Relaxed structures: Pb6SnS7

In Pb6SnS7, one S atom in 14 (site 4 of 4) was replaced by Cl or As. All runs used one cell of 28 atoms, in which the atoms and the lattice relaxed.

Pb6SnS7 (Immm), relaxed in r2SCAN (our DFT code):
{"group": "Immm", "cell": {"a": 4.208, "b": 5.955, "c": 29.468}, "sites": [["Pb", "4i", 0, 0, 0.0709], ["Pb", "4i", 0, 0, 0.2144], ["Pb", "4i", 0, 0, 0.3582], ["S", "2b", 0, 0.5, 0.5], ["S", "4j", 0, 0.5, 0.0689], ["S", "4j", 0, 0.5, 0.2133], ["S", "4j", 0, 0.5, 0.357], ["Sn", "2c", 0, 0, 0.5]]}

Pb6SnS7 (started in Immm), relaxed in PBEsol (our DFT code) (doubtful: it relaxed to a cell whose proportions differ from the given one's by over 8%):
{"group": "C2/m", "cell": {"a": 7.197, "b": 29.113, "c": 4.154, "beta": 125.2}, "sites": [["Pb", "4g", 0, 0.071, 0], ["Pb", "4g", 0, 0.2145, 0], ["Pb", "4g", 0, 0.3583, 0], ["S", "2c", 0, 0, 0.5], ["S", "4h", 0, 0.1431, 0.5], ["S", "4h", 0, 0.2868, 0.5], ["S", "4h", 0, 0.4313, 0.5], ["Sn", "2b", 0, 0.5, 0]]}

Pb6SnS7 (started in Immm), relaxed in r2SCAN+SOC (our DFT code):
{"group": "C2/m", "cell": {"a": 7.269, "b": 29.411, "c": 4.195, "beta": 125.21}, "sites": [["Pb", "4g", 0, 0.0709, 0], ["Pb", "4g", 0, 0.2143, 0], ["Pb", "4g", 0, 0.3582, 0], ["S", "2c", 0, 0, 0.5], ["S", "4h", 0, 0.1432, 0.5], ["S", "4h", 0, 0.2871, 0.5], ["S", "4h", 0, 0.4317, 0.5], ["Sn", "2b", 0, 0.5, 0]]}

Pb6SnS7 (started in Immm), relaxed in LDA (CP2K):
{"group": "C2/m", "cell": {"a": 7.092, "b": 28.686, "c": 4.092, "beta": 125.22}, "sites": [["Pb", "4g", 0, 0.0712, 0], ["Pb", "4g", 0, 0.2144, 0], ["Pb", "4g", 0, 0.358, 0], ["S", "2c", 0, 0, 0.5], ["S", "4h", 0, 0.1431, 0.5], ["S", "4h", 0, 0.2866, 0.5], ["S", "4h", 0, 0.4308, 0.5], ["Sn", "2b", 0, 0.5, 0]]}

Cl substituting for S (site 4 of 4) in Pb6SnS7 (Immm), 1 in 14, relaxed in r2SCAN (our DFT code):
{"group": "C2/m", "cell": {"a": 7.351, "b": 29.368, "c": 7.327, "beta": 109.13}, "sites": [["Cl", "2a", 0, 0, 0], ["Pb", "8j", 0.2458, 0.4246, 0.7443], ["Pb", "8j", 0.2467, 0.1414, 0.7511], ["Pb", "8j", 0.2484, 0.2165, 0.2489], ["S", "2d", 0, 0.5, 0.5], ["S", "4g", 0, 0.1432, 0], ["S", "4g", 0, 0.2853, 0], ["S", "4g", 0, 0.4317, 0], ["S", "4h", 0, 0.0702, 0.5], ["S", "4h", 0, 0.2133, 0.5], ["S", "4h", 0, 0.3585, 0.5], ["Sn", "4i", 0.2305, 0.5, 0.2634]]}

Cl substituting for S (site 4 of 4) in Pb6SnS7 (Immm), 1 in 14, relaxed in PBEsol (our DFT code) (doubtful: it relaxed to a cell whose proportions differ from the given one's by over 8%):
{"group": "C2/m", "cell": {"a": 7.259, "b": 28.975, "c": 7.24, "beta": 109.07}, "sites": [["Cl", "2d", 0, 0.5, 0.5], ["Pb", "8j", 0.2445, 0.0752, 0.2446], ["Pb", "8j", 0.2476, 0.3585, 0.2518], ["Pb", "8j", 0.2484, 0.2838, 0.7493], ["S", "2a", 0, 0, 0], ["S", "4g", 0, 0.1424, 0], ["S", "4g", 0, 0.2866, 0], ["S", "4g", 0, 0.431, 0], ["S", "4h", 0, 0.0688, 0.5], ["S", "4h", 0, 0.2137, 0.5], ["S", "4h", 0, 0.3567, 0.5], ["Sn", "4i", 0.2356, 0, 0.7638]]}

Cl substituting for S (site 4 of 4) in Pb6SnS7 (Immm), 1 in 14, relaxed in r2SCAN+SOC (our DFT code):
{"group": "C2/m", "cell": {"a": 7.351, "b": 29.651, "c": 7.297, "beta": 109.44}, "sites": [["Cl", "2a", 0, 0, 0], ["Pb", "8j", 0.2425, 0.1425, 0.7465], ["Pb", "8j", 0.2483, 0.2163, 0.2461], ["Pb", "8j", 0.2494, 0.4242, 0.7403], ["S", "2d", 0, 0.5, 0.5], ["S", "4g", 0, 0.144, 0], ["S", "4g", 0, 0.2826, 0], ["S", "4g", 0, 0.4354, 0], ["S", "4h", 0, 0.075, 0.5], ["S", "4h", 0, 0.2119, 0.5], ["S", "4h", 0, 0.3596, 0.5], ["Sn", "4i", 0.2174, 0.5, 0.2505]]}

Cl substituting for S (site 4 of 4) in Pb6SnS7 (Immm), 1 in 14, relaxed in LDA (CP2K):
{"group": "C2/m", "cell": {"a": 7.153, "b": 28.557, "c": 7.134, "beta": 109.03}, "sites": [["Cl", "2d", 0, 0.5, 0.5], ["Pb", "8j", 0.2442, 0.0753, 0.2444], ["Pb", "8j", 0.2475, 0.3582, 0.2518], ["Pb", "8j", 0.2483, 0.2838, 0.7491], ["S", "2a", 0, 0, 0], ["S", "4g", 0, 0.1423, 0], ["S", "4g", 0, 0.2863, 0], ["S", "4g", 0, 0.4304, 0], ["S", "4h", 0, 0.0694, 0.5], ["S", "4h", 0, 0.2141, 0.5], ["S", "4h", 0, 0.3567, 0.5], ["Sn", "4i", 0.2373, 0, 0.7623]]}

As substituting for S (site 4 of 4) in Pb6SnS7 (Immm), 1 in 14, relaxed in r2SCAN (our DFT code):
{"group": "C2/m", "cell": {"a": 7.251, "b": 29.72, "c": 7.25, "beta": 109.43}, "sites": [["As", "2d", 0, 0.5, 0.5], ["Pb", "8j", 0.2483, 0.1423, 0.7498], ["Pb", "8j", 0.2491, 0.2137, 0.2493], ["Pb", "8j", 0.2494, 0.4296, 0.7484], ["S", "2a", 0, 0, 0], ["S", "4g", 0, 0.1481, 0], ["S", "4g", 0, 0.2883, 0], ["S", "4g", 0, 0.4346, 0], ["S", "4h", 0, 0.0669, 0.5], ["S", "4h", 0, 0.2095, 0.5], ["S", "4h", 0, 0.3561, 0.5], ["Sn", "4i", 0.2442, 0.5, 0.2511]]}

As substituting for S (site 4 of 4) in Pb6SnS7 (Immm), 1 in 14, relaxed in PBEsol (our DFT code) (doubtful: it relaxed to a cell whose proportions differ from the given one's by over 8%):
{"group": "C2/m", "cell": {"a": 7.172, "b": 29.265, "c": 7.171, "beta": 109.4}, "sites": [["As", "2d", 0, 0.5, 0.5], ["Pb", "8j", 0.2491, 0.1419, 0.7505], ["Pb", "8j", 0.2496, 0.2144, 0.25], ["Pb", "8j", 0.2498, 0.4291, 0.7499], ["S", "2a", 0, 0, 0], ["S", "4g", 0, 0.1467, 0], ["S", "4g", 0, 0.2881, 0], ["S", "4g", 0, 0.4332, 0], ["S", "4h", 0, 0.0671, 0.5], ["S", "4h", 0, 0.2111, 0.5], ["S", "4h", 0, 0.356, 0.5], ["Sn", "4i", 0.2471, 0.5, 0.2523]]}

As substituting for S (site 4 of 4) in Pb6SnS7 (Immm), 1 in 14, relaxed in r2SCAN+SOC (our DFT code):
{"group": "C2/m", "cell": {"a": 7.24, "b": 29.701, "c": 7.236, "beta": 109.47}, "sites": [["As", "2d", 0, 0.5, 0.5], ["Pb", "8j", 0.2481, 0.1426, 0.7492], ["Pb", "8j", 0.2487, 0.2134, 0.2486], ["Pb", "8j", 0.2489, 0.4299, 0.7474], ["S", "2a", 0, 0, 0], ["S", "4g", 0, 0.1486, 0], ["S", "4g", 0, 0.2885, 0], ["S", "4g", 0, 0.4356, 0], ["S", "4h", 0, 0.0666, 0.5], ["S", "4h", 0, 0.2086, 0.5], ["S", "4h", 0, 0.3561, 0.5], ["Sn", "4i", 0.2445, 0.5, 0.2493]]}

As substituting for S (site 4 of 4) in Pb6SnS7 (Immm), 1 in 14, relaxed in LDA (CP2K):
{"group": "C2/m", "cell": {"a": 7.071, "b": 28.828, "c": 7.069, "beta": 109.44}, "sites": [["As", "2d", 0, 0.5, 0.5], ["Pb", "8j", 0.2489, 0.4292, 0.7491], ["Pb", "8j", 0.249, 0.1423, 0.7504], ["Pb", "8j", 0.2491, 0.2141, 0.2497], ["S", "2a", 0, 0, 0], ["S", "4g", 0, 0.1466, 0], ["S", "4g", 0, 0.2878, 0], ["S", "4g", 0, 0.4326, 0], ["S", "4h", 0, 0.0677, 0.5], ["S", "4h", 0, 0.2114, 0.5], ["S", "4h", 0, 0.3559, 0.5], ["Sn", "4i", 0.2472, 0.5, 0.2522]]}
